Relaxed structures: Pb4S2SeTe

One point defect at a time was put into Pb4S2SeTe: S vacancy (site 1 of 2); Se vacancy; Te vacancy. The perfect cell has 32 atoms. Its lattice was held, and the atoms relaxed.

Pb4S2SeTe (Pm), relaxed in r2SCAN+rVV10:
{"group": "Pm", "cell": {"a": 4.391, "b": 4.338, "c": 12.346, "beta": 90.75}, "sites": [["Pb", "1a", 0.7197, 0, 0.8879], ["Pb", "1a", 0.7353, 0, 0.3627], ["Pb", "1b", 0.2156, 0.5, 0.1266], ["Pb", "1b", 0.2619, 0.5, 0.6443], ["S", "1a", 0.7675, 0, 0.1191], ["S", "1b", 0.2842, 0.5, 0.876], ["Se", "1b", 0.2511, 0.5, 0.365], ["Te", "1a", 0.7647, 0, 0.6184]]}

A neutral S vacancy (site 1 of 2) in Pb4S2SeTe (Pm), 32-atom cell, relaxed in r2SCAN+rVV10:
31
Lattice="8.7822 0 -0.0566 4.3911 -8.6769 -0.0283 -4.3099 0 -12.317" pbc="T T T"
Pb 1.406 0 -11.101
Pb 5.696 -4.388 -11.01
Pb 1.305 -4.289 -10.981
S 7.618 -6.554 -10.856
Pb -3.058 0 -10.906
S 3.188 -6.47 -10.828
S -1.203 -2.207 -10.799
S 3.227 -2.123 -10.827
Pb 3.273 -6.503 -7.982
Pb 7.694 -6.519 -7.969
Pb -1.118 -2.174 -7.954
Pb 3.303 -2.158 -7.941
Te 1.079 0 -7.775
Te 1.088 -4.329 -7.655
Te 5.479 -4.348 -7.683
Te 5.482 0 -7.563
Se 7.692 -6.497 -4.555
Pb 1.194 0 -4.552
Se 3.315 -6.53 -4.52
Pb 1.173 -4.367 -4.482
Pb 5.564 -4.31 -4.511
Se 3.301 -2.18 -4.527
Se 7.706 -2.147 -4.548
Pb 5.646 0 -4.315
Pb 3.28 -6.731 -1.578
Pb 7.575 -6.36 -1.621
S 10.104 -4.433 -1.557
Pb 3.184 -2.317 -1.592
Pb 7.671 -1.945 -1.607
S 5.713 -4.244 -1.529
S 1.247 0 -1.499

A neutral S vacancy (site 1 of 2) in Pb4S2SeTe (Pm), 32-atom cell, relaxed in rVV10:
31
Lattice="8.8863 0 -0.0456 4.4432 -8.8129 -0.0228 -4.3778 0 -12.5298" pbc="T T T"
Pb 1.376 0 -11.319
Pb 5.739 -4.455 -11.189
Pb 1.296 -4.358 -11.166
S 7.723 -6.65 -11.056
Pb -3.105 0 -11.114
S 3.276 -6.584 -11.031
S -1.167 -2.229 -11.008
S 3.28 -2.163 -11.033
Pb 3.325 -6.609 -8.132
Pb 7.799 -6.623 -8.128
Pb -1.118 -2.204 -8.109
Pb 3.356 -2.19 -8.105
Te 1.106 0 -7.858
Te 1.113 -4.395 -7.759
Te 5.556 -4.418 -7.782
Te 5.558 0 -7.644
Se 3.356 -6.623 -4.587
Se 7.798 -6.609 -4.613
Pb 1.151 -4.428 -4.556
Pb 5.594 -4.385 -4.579
Se 3.355 -2.204 -4.591
Se 7.8 -2.189 -4.609
Pb 1.166 0 -4.622
Pb 5.65 0 -4.366
Pb 3.304 -6.775 -1.593
Pb 7.67 -6.48 -1.632
Pb 3.227 -2.333 -1.609
Pb 7.747 -2.037 -1.616
S 10.133 -4.486 -1.549
S 5.69 -4.327 -1.526
S 1.212 0 -1.49

A neutral Se vacancy in Pb4S2SeTe (Pm), 32-atom cell, relaxed in r2SCAN+rVV10:
31
Lattice="8.7822 0 -0.0566 4.3911 -8.6769 -0.0283 -4.3099 0 -12.317" pbc="T T T"
Pb 5.729 -4.334 -10.974
Pb 1.271 -8.672 -10.946
S 7.651 -6.508 -10.883
Pb 1.271 -4.344 -10.946
Pb 1.337 -0.005 -10.946
S 3.213 -6.508 -10.843
S -1.153 -2.174 -10.802
S 3.238 -2.165 -10.83
Pb 3.341 -6.508 -8.039
Pb 7.704 -6.508 -8.027
Pb -1.066 -2.169 -7.906
Pb 3.326 -2.169 -7.934
Te 5.508 -8.673 -7.66
Te 9.902 -8.668 -7.71
Te 1.12 -4.348 -7.653
Te 5.508 -4.342 -7.66
Se 3.377 -2.167 -4.55
Se 7.768 -2.172 -4.578
Se 7.767 -6.508 -4.547
Pb 1.055 -4.248 -4.46
Pb 5.446 -0.091 -4.488
Pb 5.398 -8.48 -4.443
Pb 5.398 -4.535 -4.443
Pb 3.549 -6.508 -1.776
Pb 7.901 -6.508 -1.593
Pb 3.444 -2.179 -1.567
Pb 7.835 -2.16 -1.595
S 5.414 -8.661 -1.532
S 5.414 -4.355 -1.532
S 9.807 -4.309 -1.549
S 5.416 -0.029 -1.521

A neutral Se vacancy in Pb4S2SeTe (Pm), 32-atom cell, relaxed in rVV10:
31
Lattice="8.8863 0 -0.0456 4.4432 -8.8129 -0.0228 -4.3778 0 -12.5298" pbc="T T T"
Pb 5.74 -4.399 -11.164
S 7.731 -6.61 -11.128
Pb 1.26 -4.406 -11.143
Pb -3.183 -0.001 -11.12
Pb 1.296 -0.008 -11.141
S 3.265 -6.61 -11.04
S -1.17 -2.205 -10.996
S 3.273 -2.202 -11.018
Pb 3.348 -6.61 -8.163
Pb 7.788 -6.61 -8.2
Pb 3.348 -2.203 -8.064
Pb -1.095 -2.204 -8.041
Te 5.559 -8.804 -7.775
Te 10.002 -8.801 -7.796
Te 5.559 -4.415 -7.775
Te 1.116 -4.419 -7.75
Pb 10.07 -8.797 -4.567
Se 7.807 -6.61 -4.623
Se 7.798 -2.257 -4.638
Se 3.354 -2.149 -4.616
Pb 5.553 -8.752 -4.532
Pb 5.553 -4.467 -4.532
Pb 1.184 -4.423 -4.522
Pb 3.467 -6.61 -1.722
Pb 7.932 -6.61 -1.612
S 9.948 -4.403 -1.553
Pb 3.469 -2.209 -1.575
Pb 7.912 -2.198 -1.598
S 5.469 -8.804 -1.532
S 5.469 -4.415 -1.532
S 5.505 -0.004 -1.53

A neutral Te vacancy in Pb4S2SeTe (Pm), 32-atom cell, relaxed in r2SCAN+rVV10:
31
Lattice="8.7822 0 -0.0566 4.3911 -8.6769 -0.0283 -4.3099 0 -12.317" pbc="T T T"
Pb 5.701 -4.348 -10.972
Pb 1.31 -4.329 -10.943
Pb 1.328 0 -10.923
S 3.197 -6.515 -10.784
S 7.65 -6.52 -10.818
S -1.194 -2.162 -10.755
S 3.259 -2.156 -10.789
Pb -3.108 0 -10.742
Pb 3.086 -6.652 -7.965
Pb 7.889 -6.606 -7.991
Pb 3.498 -2.071 -7.963
Pb -1.305 -2.025 -7.937
Te 1.105 0 -7.753
Te 5.489 -4.525 -7.729
Te 1.098 -4.152 -7.701
Se 7.697 -6.509 -4.573
Se 7.68 -2.158 -4.566
Se 3.289 -6.519 -4.537
Pb 1.179 -4.336 -4.491
Pb 5.571 -4.341 -4.519
Se 3.306 -2.167 -4.545
Pb 1.166 0 -4.461
Pb 5.565 0 -4.492
S 5.418 0 -1.678
Pb 3.487 -6.517 -1.582
Pb 7.825 -6.509 -1.625
S 9.808 -4.324 -1.567
Pb 3.434 -2.168 -1.597
Pb 7.878 -2.16 -1.61
S 5.417 -4.353 -1.538
S 1.046 0 -1.518

A neutral Te vacancy in Pb4S2SeTe (Pm), 32-atom cell, relaxed in rVV10:
31
Lattice="8.8863 0 -0.0456 4.4432 -8.8129 -0.0228 -4.3778 0 -12.5298" pbc="T T T"
Pb 5.748 -4.419 -11.154
Pb 1.305 -4.394 -11.131
Pb 1.305 0 -11.122
S 3.253 -6.621 -10.984
S 7.756 -6.628 -11.015
S -1.19 -2.192 -10.961
S 3.313 -2.185 -10.993
Pb -3.177 0 -11.022
Pb 3.113 -6.752 -8.065
Pb 8.008 -6.732 -8.093
Pb 3.564 -2.081 -8.07
Pb -1.331 -2.061 -8.042
Te 5.545 -4.607 -7.844
Te 1.101 -4.206 -7.821
Te 1.111 0 -7.838
Se 7.8 -6.619 -4.671
Se 7.767 -2.19 -4.664
Se 3.324 -6.623 -4.641
Pb 1.174 -4.399 -4.574
Pb 5.617 -4.414 -4.596
Se 3.356 -2.194 -4.649
Pb 1.163 0 -4.556
Pb 5.606 0 -4.562
Pb 3.483 -6.608 -1.588
Pb 7.895 -6.608 -1.62
S 9.922 -4.402 -1.565
Pb 3.452 -2.205 -1.597
Pb 7.926 -2.205 -1.61
S 5.479 0 -1.63
S 5.479 -4.411 -1.542
S 1.049 0 -1.486
